Trigonal MgSn5O6 from first principles

This crystal was derived from MgZn5O6 (P3m1; itself made from ZnO by substitution) by replacing Zn by Sn.

Our DFT code relaxed the cell in PBE, with our DFT code's soft PAW datasets, plane waves to 420 eV, Gaussian smearing of 0.1 eV. That geometry also served for the hybrid HSE06@PBE (GPAW). A copy was also relaxed with the machine-learned potential MACE-MPA-0.

Computing times, on virtual CPUs of a shared Intel Xeon (Granite Rapids) server
Method | k-points | One run
PBE (our DFT code) | 8×8×2 | 44 s on 2 CPUs
r2SCAN (VASP) | 8×8×2 | not given
HSE06@PBE (GPAW) | 5×5×1 | not given
MACE-MPA-0 | n/a | under 1 s on 1 CPU
One run is the wall time to compute the 12-atom cell from scratch, at fixed geometry with those k-points, plus any analysis of its bands, orbitals and charges, which differs between methods.

An atom moved by 1.0 Å as the cell relaxed, so its bonds may not be those that it was built with. The cell's proportions changed by 55% as it relaxed. A machine-learned potential finds that this structure, once disturbed, distorts and gains at least 32 meV per atom. The HSE06@PBE k-mesh misses a band edge, which was reached by a step of 0.58 eV along the PBE bands.

The crystal is trigonal (P3m1). Its primitive cell in extended XYZ format, in Å:
12
Lattice="1.6871 -2.9222 0 1.6871 2.9222 0 0 0 25.1157" pbc="T T T"
O 0 0 7.934
O 1.687 0.974 3.403
O 0 0 14.903
O 1.687 0.974 12.576
O 0 0 23.981
O 1.687 0.974 19.441
Mg 0 0 12.736
Sn 0 0 4.44
Sn 1.687 0.974 25.018
Sn 1.687 0.974 8.972
Sn 0 0 20.478
Sn 1.687 0.974 15.915

At 0 K, MACE-MPA-0 finds a vibration that is very soft or unstable.

Property | Method and value
Band gap (eV) | PBE gives 0.85, HSE06@PBE gives 1.82
Formation energy (eV/atom) | PBE gives −1.190, MACE-MPA-0 gives −1.377
Volume per atom (Å³) | PBE gives 20.64, MACE-MPA-0 gives 23.20
Harmonic-mean hole mass (m_e) | PBE gives 2.42

In PBE the gap is indirect; the valence edge is mainly O p and Sn s; the conduction edge is mainly Sn p and O p. Local-orbital PBE+D3(BJ) in the program CP2K has no result, as its relaxation didn't settle in 14 steps.